Relaxed structures: Ga5P2As2Sb

In Ga5P2As2Sb, one Ga atom in 15 (next to 3 P and 1 Sb) was replaced by Fe, Zn or Hg. All runs used one cell of 30 atoms, in which the atoms and the lattice relaxed.

Ga5P2As2Sb (Cm), relaxed in PBE (VASP):
{"group": "Cm", "cell": {"a": 7.034, "b": 4.063, "c": 16.787, "beta": 98.01}, "sites": [["As", "2a", 0.2501, 0.5, 0.2498], ["As", "2a", 0.3499, 0, 0.0504], ["Ga", "2a", 0.1046, 0.5, 0.8125], ["Ga", "2a", 0.1951, 0, 0.5862], ["Ga", "2a", 0.2997, 0.5, 0.3996], ["Ga", "2a", 0.4001, 0, 0.1999], ["Ga", "2a", 0.5, 0.5, 0.0003], ["P", "2a", 0.1477, 0, 0.4437], ["P", "2a", 0.4526, 0.5, 0.8565], ["Sb", "2a", 0.0502, 0.5, 0.6512]]}

Fe substituting for Ga (next to 3 P and 1 Sb) in Ga5P2As2Sb (Cm), 1 in 15, spin-polarized, relaxed in PBE (VASP):
30
Lattice="6.0485 3.4911 -0.0008 6.0485 -3.4911 0.0008 0 2.3311 -16.6516" pbc="T T T"
As 2.016 1.162 -15.827
As 6.049 1.163 -15.825
As 10.081 1.162 -15.827
Ga 2.017 1.168 -13.356
Ga 6.049 1.167 -13.352
Ga 10.081 1.168 -13.356
As 4.03 0.003 -12.507
As 8.067 0.003 -12.507
As 6.049 3.497 -12.508
Ga 4.031 0.002 -10.028
Ga 8.066 0.002 -10.028
Ga 6.049 3.495 -10.03
P 6.049 -1.155 -9.276
P 4.038 2.327 -9.278
P 8.06 2.327 -9.278
Ga 6.049 -1.121 -6.913
Ga 4.07 2.308 -6.916
Ga 8.027 2.308 -6.916
Sb 2.017 1.165 -5.764
Sb 10.08 1.165 -5.764
Sb 6.049 1.167 -5.608
Ga 2.016 1.168 -3.031
Fe 6.049 1.165 -3.028
Ga 10.081 1.168 -3.031
P 4.08 0.032 -2.411
P 8.017 0.032 -2.411
P 6.049 3.437 -2.415
Ga 4.032 -0.005 -0.031
Ga 8.065 -0.005 -0.031
Ga 6.049 3.487 -0.032

Zn substituting for Ga (next to 3 P and 1 Sb) in Ga5P2As2Sb (Cm), 1 in 15, relaxed in PBE (VASP):
30
Lattice="6.0559 3.4936 0.0006 6.0559 -3.4936 -0.0006 0 2.3262 -16.7085" pbc="T T T"
As 2.011 1.155 -15.87
As 6.056 1.169 -15.871
As 10.101 1.155 -15.87
Ga 2.016 1.163 -13.399
Ga 6.056 1.169 -13.401
Ga 10.096 1.163 -13.399
As 4.038 0.001 -12.557
As 8.074 0.001 -12.557
As 6.056 3.494 -12.547
Ga 4.039 -0.002 -10.079
Ga 8.073 -0.002 -10.079
Ga 6.056 3.489 -10.072
P 6.056 -1.17 -9.325
P 4.034 2.327 -9.324
P 8.078 2.327 -9.324
Ga 6.056 -1.139 -6.965
Ga 4.061 2.309 -6.965
Ga 8.05 2.309 -6.965
Sb 2.018 1.161 -5.773
Sb 10.094 1.161 -5.773
Sb 6.056 1.163 -5.724
Ga 2.018 1.167 -3.018
Zn 6.056 1.167 -3.001
Ga 10.093 1.167 -3.018
P 4.034 0.001 -2.392
P 8.078 0.001 -2.392
P 6.056 3.5 -2.391
Ga 6.056 -3.481 -0.016
Ga 4.024 -0.009 -0.015
Ga 8.087 -0.009 -0.015

Hg substituting for Ga (next to 3 P and 1 Sb) in Ga5P2As2Sb (Cm), 1 in 15, relaxed in PBE (VASP):
30
Lattice="6.0919 3.5143 0.0004 6.0919 -3.5143 -0.0004 0 2.3412 -16.7734" pbc="T T T"
Ga 6.092 -1.143 -16.756
Ga 4.031 2.322 -16.756
Ga 8.153 2.322 -16.756
As 2.011 1.155 -15.912
As 6.092 1.19 -15.917
As 10.173 1.155 -15.912
Ga 2.022 1.168 -13.438
Ga 6.092 1.183 -13.447
Ga 10.162 1.168 -13.438
As 4.064 0.004 -12.613
As 8.12 0.004 -12.613
As 6.092 3.513 -12.588
Ga 4.065 0 -10.131
Ga 8.119 0 -10.131
Ga 6.092 3.508 -10.115
P 6.092 -1.182 -9.381
P 4.05 2.345 -9.382
P 8.134 2.345 -9.382
Ga 6.092 -1.165 -7.018
Ga 4.063 2.336 -7.019
Ga 8.12 2.336 -7.019
Sb 6.092 1.174 -5.857
Sb 2.029 1.169 -5.807
Sb 10.155 1.169 -5.807
Ga 2.03 1.173 -3.037
Hg 6.092 1.172 -3.007
Ga 10.154 1.173 -3.037
P 3.955 -0.058 -2.356
P 8.229 -0.058 -2.356
P 6.092 3.638 -2.356
